Relaxed structures: Cu3PSe4

In Cu3PSe4, one Cu atom in 12 (site 2 of 2) was replaced by Fe, Te or Pt. All runs used one cell of 32 atoms, in which the atoms and the lattice relaxed.

Fe substituting for Cu (site 2 of 2) in Cu3PSe4 (Pmn21), 1 in 12, spin-polarized, relaxed in r2SCAN:
32
Lattice="0.0178 6.6967 -6.3878 -0.0342 -6.683 -6.3735 -7.7078 -0.0232 -6.3905" pbc="T T T"
Se -7.725 -5.506 -13.642
Se -5.731 -2.242 -13.513
Se -3.857 0.985 -13.536
Cu -7.718 -1.056 -12.771
P -3.865 -1.14 -12.758
Cu -7.664 5.629 -12.784
Cu -5.789 -4.496 -12.676
Cu -5.777 2.155 -12.707
Se -3.823 5.506 -10.453
Se -3.827 -1.197 -10.428
Se -0.026 -0.997 -10.354
Se -5.855 -4.43 -10.298
Se -5.839 2.245 -10.322
Se -1.915 2.214 -10.293
Fe -5.822 -2.164 -9.588
P -0.043 1.125 -9.553
Cu -3.892 -5.65 -9.549
Cu -1.89 -2.19 -9.455
Cu -3.905 1.012 -9.523
P -7.706 1.169 -9.55
Cu -5.778 4.52 -9.52
Cu -1.892 4.475 -9.49
Se -0.021 1.188 -7.274
Se -5.725 -2.284 -7.176
Se -1.993 -2.251 -7.081
Se -3.846 0.987 -7.126
Se -1.962 4.449 -7.11
Cu -1.975 -4.528 -6.286
P -3.856 -1.14 -6.342
Cu -1.946 2.186 -6.296
Se -0.054 -0.969 -3.975
Se -1.87 2.243 -3.913

Fe substituting for Cu (site 2 of 2) in Cu3PSe4 (Pmn21), 1 in 12, spin-polarized, relaxed in PBEsol:
32
Lattice="0.0162 6.637 -6.3361 -0.0307 -6.6254 -6.3241 -7.6449 -0.0213 -6.3388" pbc="T T T"
Se -7.656 -5.456 -13.502
Se -5.702 -2.23 -13.421
Se -3.825 1.005 -13.442
P -3.834 -1.128 -12.653
Cu -7.645 -1.05 -12.663
Cu -7.603 5.576 -12.689
Cu -5.73 -4.451 -12.579
Cu -5.731 2.131 -12.606
Se -3.826 -1.211 -10.29
Se -0.029 -1.02 -10.288
Se -3.78 5.467 -10.346
Se -5.772 -4.342 -10.221
Se -5.764 2.242 -10.248
Se -1.925 2.184 -10.215
Cu -3.862 -5.587 -9.482
Fe -5.783 -2.148 -9.496
P -0.031 1.112 -9.48
P -7.637 1.158 -9.472
Cu -5.727 4.492 -9.453
Cu -1.882 -2.168 -9.374
Cu -3.884 0.993 -9.447
Cu -1.866 4.422 -9.424
Se -5.717 -2.288 -7.157
Se -0.024 1.172 -7.19
Se -3.81 1.009 -7.076
Se -1.926 4.403 -7.063
Se -1.953 -2.238 -7.02
P -3.833 -1.128 -6.299
Cu -1.959 -4.488 -6.238
Cu -1.928 2.176 -6.241
Se -0.031 -1.003 -3.946
Se -1.873 2.236 -3.886

Fe substituting for Cu (site 2 of 2) in Cu3PSe4 (Pmn21), 1 in 12, spin-polarized, relaxed in HSE06:
32
Lattice="0.0123 6.7341 -6.419 -0.0244 -6.7179 -6.4021 -7.7584 -0.0131 -6.4178" pbc="T T T"
Se -7.77 -0.944 -16.806
Se -7.77 -5.502 -13.754
Se -3.882 0.936 -13.585
Se -5.721 -2.235 -13.536
Cu -7.716 5.702 -12.854
P -3.877 -1.159 -12.809
Cu -5.796 2.166 -12.755
Cu -5.809 -4.539 -12.726
Se -3.844 -1.227 -10.535
Se -3.864 5.51 -10.55
Se -5.947 -4.47 -10.316
Se -5.922 2.248 -10.342
Se -1.878 2.226 -10.326
Cu -3.912 -5.713 -9.602
Fe -5.871 -2.147 -9.628
Cu -3.924 0.988 -9.581
P -0.033 1.163 -9.599
Cu -1.879 -2.173 -9.505
Cu -1.906 4.528 -9.532
Cu -5.838 4.562 -9.545
Se -0.013 1.232 -7.354
Se -5.703 -2.268 -7.176
Se -3.877 0.934 -7.151
Se -2.036 -2.247 -7.101
Se -2.013 4.483 -7.126
P -3.878 -1.166 -6.377
Cu -0.012 -0.993 -6.424
Cu -1.99 -4.566 -6.318
Cu -1.973 2.176 -6.323
Se -0.06 -0.903 -3.984
Se -1.85 2.253 -3.913
P -0.006 1.203 -3.181

Fe substituting for Cu (site 2 of 2) in Cu3PSe4 (Pmn21), 1 in 12, spin-polarized, relaxed in HISS:
32
Lattice="0.0067 6.7097 -6.403 -0.0145 -6.6964 -6.3891 -7.7328 -0.0057 -6.4007" pbc="T T T"
Se -7.738 -0.915 -16.749
Se -7.742 -5.477 -13.743
Se -5.688 -2.219 -13.494
Se -3.866 0.917 -13.545
P -3.859 -1.159 -12.776
Cu -7.708 5.7 -12.804
Cu -5.78 -4.533 -12.71
Cu -5.767 2.158 -12.714
Se -3.833 -1.218 -10.541
Se -3.859 5.486 -10.543
Se -5.931 -4.478 -10.303
Se -5.915 2.235 -10.306
Se -1.844 2.222 -10.3
Cu -3.886 -5.701 -9.576
Fe -5.854 -2.145 -9.587
Cu -3.89 0.988 -9.566
P -0.02 1.166 -9.576
Cu -1.879 -2.156 -9.494
Cu -5.824 4.548 -9.514
Cu -1.902 4.527 -9.512
Se -0.005 1.236 -7.353
Se -5.675 -2.245 -7.119
Se -2.042 -2.23 -7.09
Se -3.863 0.909 -7.135
Se -2.025 4.473 -7.109
P -3.865 -1.169 -6.363
Cu -0.013 -0.979 -6.404
Cu -1.976 -4.545 -6.306
Cu -1.968 2.165 -6.312
Se -0.054 -0.878 -3.97
Se -1.835 2.245 -3.903
P -0.012 1.198 -3.178

Te substituting for Cu (site 2 of 2) in Cu3PSe4 (Pmn21), 1 in 12, relaxed in r2SCAN (doubtful: the result may have an error that comes from the set-up or the analysis):
32
Lattice="-0.0666 6.7764 -6.49 0.0374 -6.7352 -6.4467 -7.7526 0.0805 -6.4857" pbc="T T T"
P -7.697 1.258 -16.264
Se -7.771 1.328 -13.953
Se -5.692 -2.238 -13.77
Se -3.855 1.018 -13.765
Cu -7.637 -0.961 -13.266
Cu -7.747 5.894 -13.056
P -3.831 -1.116 -12.969
Se -5.627 4.375 -13.005
Cu -5.727 -4.554 -12.947
Cu -5.8 1.916 -12.745
Se -4.081 -1.211 -10.727
Se -5.78 -4.539 -10.566
Se -0.052 -0.961 -10.524
Se -1.866 2.27 -10.489
Se -3.844 5.628 -10.492
Se -5.873 2.26 -10.382
Cu -3.798 -5.616 -9.695
Cu -2.07 -1.963 -9.66
Cu -3.755 0.936 -9.702
Cu -1.851 4.533 -9.667
Cu -5.886 4.636 -9.721
Te -6.564 -1.779 -8.814
Se -0.012 -5.441 -7.393
Se -1.943 -2.232 -7.256
Se -3.836 0.978 -7.27
Se -1.997 4.542 -7.267
Cu -1.937 -4.494 -6.385
Cu -1.974 2.277 -6.428
P -3.693 -1.094 -6.284
Se -0.327 -0.679 -4.388
Se -1.935 2.467 -4.01
P -0.117 1.284 -3.286

Te substituting for Cu (site 2 of 2) in Cu3PSe4 (Pmn21), 1 in 12, relaxed in PBEsol (doubtful: the result may have an error that comes from the set-up or the analysis):
32
Lattice="-0.0361 6.6956 -6.4293 0.0708 -6.6829 -6.4161 -7.615 0.0682 -6.4018" pbc="T T T"
P -7.51 1.218 -16.099
Se -7.596 1.285 -13.781
Se -5.533 -2.288 -13.677
Se -3.741 0.998 -13.668
Cu -7.444 -1.017 -13.227
P -3.706 -1.131 -12.851
Se -5.545 4.32 -12.898
Cu -7.561 5.802 -12.867
Cu -5.563 -4.546 -12.805
Cu -5.64 1.901 -12.617
Se -4.046 -1.249 -10.587
Se -5.617 -4.457 -10.451
Se -0.007 -0.997 -10.436
Se -1.828 2.215 -10.399
Se -5.696 2.218 -10.272
Se -3.725 5.523 -10.348
Cu -3.689 -5.594 -9.638
Cu -2.023 -1.932 -9.561
Cu -3.683 0.886 -9.6
Cu -1.655 4.459 -9.586
Cu -5.756 4.555 -9.632
Te -6.526 -1.751 -8.816
Se 0.039 -5.414 -7.305
Se -1.876 -2.254 -7.197
Se -3.733 0.988 -7.2
Se -1.885 4.478 -7.201
Cu -1.881 -4.48 -6.33
Cu -1.895 2.254 -6.336
P -3.617 -1.085 -6.212
Se -0.381 -0.638 -4.496
Se -1.912 2.471 -3.952
P -0.093 1.251 -3.248

Pt substituting for Cu (site 2 of 2) in Cu3PSe4 (Pmn21), 1 in 12, relaxed in r2SCAN (doubtful: the result may have an error that comes from the set-up or the analysis):
32
Lattice="-0.0481 6.7642 -6.4251 -0.0396 -6.6814 -6.3384 -7.6898 0.0463 -6.4346" pbc="T T T"
P -7.748 1.232 -16.046
Se -7.722 -5.403 -13.677
Se -5.696 -2.186 -13.559
Se -3.86 1.027 -13.609
Se -5.6 4.378 -13.32
Cu -7.59 5.71 -13.182
Cu -7.642 -0.935 -12.943
P -3.853 -1.072 -12.74
Cu -5.769 2.036 -12.662
Cu -5.785 -4.427 -12.648
Se -0.087 -0.913 -10.47
Se -3.858 5.619 -10.465
Se -4.111 -1.25 -10.409
Se -5.912 -4.337 -10.275
Se -5.838 2.301 -10.312
Se -1.957 2.273 -10.325
Cu -3.925 -5.56 -9.604
Cu -3.874 0.965 -9.574
Cu -5.868 4.632 -9.607
Cu -1.883 4.556 -9.564
Cu -2.013 -1.97 -9.519
Pt -6.243 -1.81 -9.071
Se -0.056 1.255 -7.317
Se -3.87 1 -7.157
Se -1.974 4.477 -7.181
Se -1.936 -2.214 -7.124
Cu -1.97 -4.485 -6.28
P -3.745 -1.096 -6.306
Cu -1.994 2.233 -6.323
Se -0.129 -0.852 -4.116
Se -1.905 2.38 -3.939
P -0.068 1.258 -3.184

Pt substituting for Cu (site 2 of 2) in Cu3PSe4 (Pmn21), 1 in 12, relaxed in PBEsol:
32
Lattice="-0.0228 6.6964 -6.4013 -0.0315 -6.5839 -6.2828 -7.6136 0.0515 -6.3751" pbc="T T T"
Se -3.783 1.088 -13.556
Se -7.607 -5.318 -13.526
Se -5.603 -2.115 -13.483
Se -5.526 4.319 -13.2
Cu -7.483 5.662 -13.055
Cu -7.527 -0.888 -12.842
P -3.746 -1.006 -12.649
Cu -5.705 -4.297 -12.531
Cu -5.681 1.991 -12.548
Se -0.069 -0.913 -10.424
Se -3.81 5.595 -10.384
Se -4.11 -1.253 -10.325
Se -1.956 2.256 -10.281
Se -5.836 -4.21 -10.177
Se -5.732 2.269 -10.224
P -0.046 1.189 -9.552
Cu -5.79 4.582 -9.562
Cu -3.866 -5.431 -9.546
Cu -3.806 0.931 -9.493
Cu -1.866 4.51 -9.533
Cu -2.012 -1.874 -9.445
Pt -6.227 -1.918 -8.994
Se -0.043 1.279 -7.247
Se -1.893 4.427 -7.175
Se -1.869 -2.172 -7.082
Se -3.833 1.043 -7.112
P -3.694 -1.061 -6.262
Cu -1.97 2.229 -6.27
Cu -1.931 -4.414 -6.24
Se -0.127 -0.882 -4.103
Se -1.891 2.403 -3.917
P -0.056 1.234 -3.159
